Crystal record: YPt2PbP (P4/nmm)

YPt2PbP was derived from YPt2InSb (P4/nmm; itself made from LaPt2Si2 by substitution) by replacing Sb by P, then replacing In by Pb.

PBEsol: plane-wave DFT (VASP), gave the structure
PET-MAD-S 1.6: machine-learned potential, relaxed for itself
r2SCAN: meta-GGA DFT (our DFT code), relaxed for itself
PBE: plane-wave DFT (our DFT code), relaxed for itself

Computing times, on virtual CPUs of a shared Intel Xeon (Granite Rapids) server
Method | k-points | One run
PBEsol (VASP) | 8×8×3 | not given
PBE (our DFT code) | 8×8×3 | 21 s on 1 CPU
r2SCAN (our DFT code) | 8×8×3 | 45 s on 1 CPU
PET-MAD-S 1.6 | n/a | under 1 s on 1 CPU
One run is the wall time to compute the 10-atom cell from scratch, at fixed geometry with those k-points, plus any analysis of its bands, orbitals and charges, which differs between methods.

A machine-learned potential finds that this structure, once disturbed, distorts and gains at least 67 meV per atom. The density of states is a broadened average over interpolated bands, and can be 20% or more from the value at the Fermi level itself. The formation energy's elemental references include orthorhombic P.

The crystal is tetragonal, P4/nmm (No. 129, origin choice 1), with a = 4.443 Å, c = 10.077 Å. Its sites are Y 2c (0, 1/2, 0.2728); Pb 2c (1/2, 0, 0.1511); P 2b (0, 0, 1/2); Pt 2a (0, 0, 0), 2c (1/2, 0, 0.4152).

At 0 K, PET-MAD-S 1.6 finds it unstable, with imaginary vibration at the zone centre (down to 51i cm⁻¹).

Method | Formation energy (eV/atom) | Volume per atom (Å³) | Density of states at E_F (states/eV per atom)
PBEsol | −0.648 | 19.89 | 0.42
PET-MAD-S 1.6 | −0.675 | 20.47 | n/a
r2SCAN | −0.719 | 20.30 | 0.38
PBE | −0.612 | 20.73 | 0.44

It has no band gap in PBEsol.